PdCu2Au2 (C2/m)

PdCu2Au2 was derived from PdCu4 (I4/m) by replacing 50% of the Cu by Au in an ordered pattern.

The geometry is from r2SCAN (VASP, 500 eV cutoff) under symmetry constraints. Values from the machine-learned potential PET-OMAD-S follow a separate relaxation.

Computing times, on virtual CPUs of a shared Intel Xeon server
Method | k-points | One run
r2SCAN (VASP) | 12×12×12 | not given
r2SCAN (GPAW) | 12×12×12 | 12 min on 8 CPUs
rMS-RPBEl (VASP) | 12×12×12 | not given
PET-OMAD-S | n/a | under 1 s on 1 CPU
One run is the wall time to compute the 5-atom cell from scratch, at fixed geometry with those k-points, plus any analysis of its bands, orbitals and charges, which differs between methods.

The density of states is a broadened average over interpolated bands, and can be 20% or more from the value at the Fermi level itself.

data_PdCu2Au2
_symmetry_space_group_name_H-M 'C2/m'
_symmetry_Int_Tables_number 12
_cell_length_a 8.485
_cell_length_b 3.947
_cell_length_c 5.921
_cell_angle_alpha 90
_cell_angle_beta 132.02
_cell_angle_gamma 90
loop_
_atom_site_label
_atom_site_fract_x
_atom_site_fract_y
_atom_site_fract_z
Cu1 0.4041 0 0.2052
Au1 0.2047 0 0.6205
Pd1 0 0 0

Formation energy (eV/atom): r2SCAN gives −0.094, PET-OMAD-S gives −0.083
Volume per atom (Å³): r2SCAN gives 14.73, PET-OMAD-S gives 14.32
Bulk modulus (GPa): PET-OMAD-S gives 167
Density of states within 0.4 eV of E_F (states/eV per atom): r2SCAN gives 0.31

It has no band gap in r2SCAN.

At 0 K, PET-OMAD-S finds no imaginary vibration in a supercell of 40 atoms.